Relaxed structures: Cd4ZnSTe4

In Cd4ZnSTe4, a fraction x of the Te atoms was replaced by Se. Every composition used one cell of 20 atoms with 8 of these sites, and the atoms and the lattice relaxed.

Cd4ZnSTe4 (C2), relaxed in r2SCAN (VASP):
{"group": "C2", "cell": {"a": 6.334, "b": 31.628, "c": 4.479, "beta": 134.98}, "sites": [["Cd", "2a", 0, 0.0036, 0], ["Cd", "2a", 0, 0.1949, 0], ["Cd", "2a", 0, 0.3953, 0], ["Cd", "2a", 0, 0.6113, 0], ["S", "2b", 0, 0.6531, 0.5], ["Te", "2b", 0, 0.0575, 0.5], ["Te", "2b", 0, 0.249, 0.5], ["Te", "2b", 0, 0.4494, 0.5], ["Te", "2b", 0, 0.841, 0.5], ["Zn", "2a", 0, 0.7949, 0]]}

Cd4ZnSTe4 (C2), relaxed in PBEsol (VASP):
{"group": "C2", "cell": {"a": 6.276, "b": 31.355, "c": 4.437, "beta": 134.99}, "sites": [["Cd", "2a", 0, 0.0035, 0], ["Cd", "2a", 0, 0.1949, 0], ["Cd", "2a", 0, 0.3955, 0], ["Cd", "2a", 0, 0.6112, 0], ["S", "2b", 0, 0.6531, 0.5], ["Te", "2b", 0, 0.0573, 0.5], ["Te", "2b", 0, 0.249, 0.5], ["Te", "2b", 0, 0.4495, 0.5], ["Te", "2b", 0, 0.8412, 0.5], ["Zn", "2a", 0, 0.7949, 0]]}

Cd8Zn2S2Te5Se3 (C2), relaxed in PBEsol (VASP):
{"group": "C2", "cell": {"a": 6.151, "b": 30.771, "c": 6.148, "beta": 90.13}, "sites": [["Cd", "4c", 0.2329, 0.8518, 0.262], ["Cd", "4c", 0.2377, 0.1415, 0.7413], ["Cd", "4c", 0.2406, 0.5536, 0.7576], ["Cd", "4c", 0.2471, 0.2465, 0.2665], ["S", "2a", 0, 0.0972, 0], ["S", "2b", 0, 0.5981, 0.5], ["Se", "2a", 0, 0.5012, 0], ["Se", "2b", 0, 0.1942, 0.5], ["Se", "2b", 0, 0.7982, 0.5], ["Te", "2a", 0, 0.3005, 0], ["Te", "2a", 0, 0.6939, 0], ["Te", "2a", 0, 0.909, 0], ["Te", "2b", 0, 0.0005, 0.5], ["Te", "2b", 0, 0.4078, 0.5], ["Zn", "4c", 0.2351, 0.4564, 0.2376]]}

Cd4ZnSTe2Se2 (C2), relaxed in PBEsol (VASP):
{"group": "C2", "cell": {"a": 6.108, "b": 30.556, "c": 6.113, "beta": 90.31}, "sites": [["Cd", "4c", 0.2293, 0.2464, 0.252], ["Cd", "4c", 0.2421, 0.3534, 0.7646], ["Cd", "4c", 0.2443, 0.1398, 0.7388], ["Cd", "4c", 0.248, 0.5505, 0.756], ["S", "2a", 0, 0.0961, 0], ["S", "2b", 0, 0.5946, 0.5], ["Se", "2a", 0, 0.2999, 0], ["Se", "2a", 0, 0.4997, 0], ["Se", "2b", 0, 0.0022, 0.5], ["Se", "2b", 0, 0.193, 0.5], ["Te", "2a", 0, 0.6938, 0], ["Te", "2a", 0, 0.9117, 0], ["Te", "2b", 0, 0.4101, 0.5], ["Te", "2b", 0, 0.8005, 0.5], ["Zn", "4c", 0.2478, 0.9593, 0.744]]}

Cd4ZnSTeSe3 (C2), relaxed in r2SCAN (VASP):
{"group": "C2", "cell": {"a": 6.062, "b": 30.483, "c": 6.069, "beta": 90.16}, "sites": [["Cd", "4c", 0.2281, 0.3551, 0.7492], ["Cd", "4c", 0.2433, 0.2451, 0.2364], ["Cd", "4c", 0.2478, 0.0502, 0.244], ["Cd", "4c", 0.2484, 0.6427, 0.2564], ["S", "2a", 0, 0.0979, 0], ["S", "2b", 0, 0.5954, 0.5], ["Se", "2a", 0, 0.3002, 0], ["Se", "2a", 0, 0.4984, 0], ["Se", "2a", 0, 0.6931, 0], ["Se", "2b", 0, 0.1948, 0.5], ["Se", "2b", 0, 0.4112, 0.5], ["Se", "2b", 0, 0.9997, 0.5], ["Te", "2a", 0, 0.9099, 0], ["Te", "2b", 0, 0.8003, 0.5], ["Zn", "4c", 0.243, 0.4565, 0.2623]]}

Cd4ZnSTeSe3 (C2), relaxed in PBEsol (VASP):
{"group": "C2", "cell": {"a": 6.019, "b": 30.219, "c": 6.023, "beta": 90.16}, "sites": [["Cd", "4c", 0.2289, 0.355, 0.7496], ["Cd", "4c", 0.2435, 0.2451, 0.2365], ["Cd", "4c", 0.2478, 0.0504, 0.2437], ["Cd", "4c", 0.2483, 0.6427, 0.2566], ["S", "2a", 0, 0.098, 0], ["S", "2b", 0, 0.5954, 0.5], ["Se", "2a", 0, 0.3001, 0], ["Se", "2a", 0, 0.4985, 0], ["Se", "2a", 0, 0.6931, 0], ["Se", "2b", 0, 0.1949, 0.5], ["Se", "2b", 0, 0.4108, 0.5], ["Se", "2b", 0, 0.9999, 0.5], ["Te", "2a", 0, 0.9099, 0], ["Te", "2b", 0, 0.8002, 0.5], ["Zn", "4c", 0.2427, 0.4564, 0.2629]]}

Cd4ZnSSe4 (Imm2), relaxed in r2SCAN (VASP):
{"group": "Imm2", "cell": {"a": 4.222, "b": 4.223, "c": 30.163}, "sites": [["Cd", "2a", 0, 0, 0.0002], ["Cd", "2a", 0, 0, 0.2015], ["Cd", "2a", 0, 0, 0.3946], ["Cd", "2a", 0, 0, 0.6057], ["S", "2b", 0, 0.5, 0.1536], ["Se", "2b", 0, 0.5, 0.3416], ["Se", "2b", 0, 0.5, 0.553], ["Se", "2b", 0, 0.5, 0.7544], ["Se", "2b", 0, 0.5, 0.9474], ["Zn", "2a", 0, 0, 0.7979]]}

Cd4ZnSSe4 (Imm2), relaxed in PBEsol (VASP):
{"group": "Imm2", "cell": {"a": 4.194, "b": 4.194, "c": 29.904}, "sites": [["Cd", "2a", 0, 0, 0.0003], ["Cd", "2a", 0, 0, 0.2013], ["Cd", "2a", 0, 0, 0.3947], ["Cd", "2a", 0, 0, 0.6058], ["S", "2b", 0, 0.5, 0.1535], ["Se", "2b", 0, 0.5, 0.3417], ["Se", "2b", 0, 0.5, 0.5531], ["Se", "2b", 0, 0.5, 0.7542], ["Se", "2b", 0, 0.5, 0.9475], ["Zn", "2a", 0, 0, 0.7979]]}
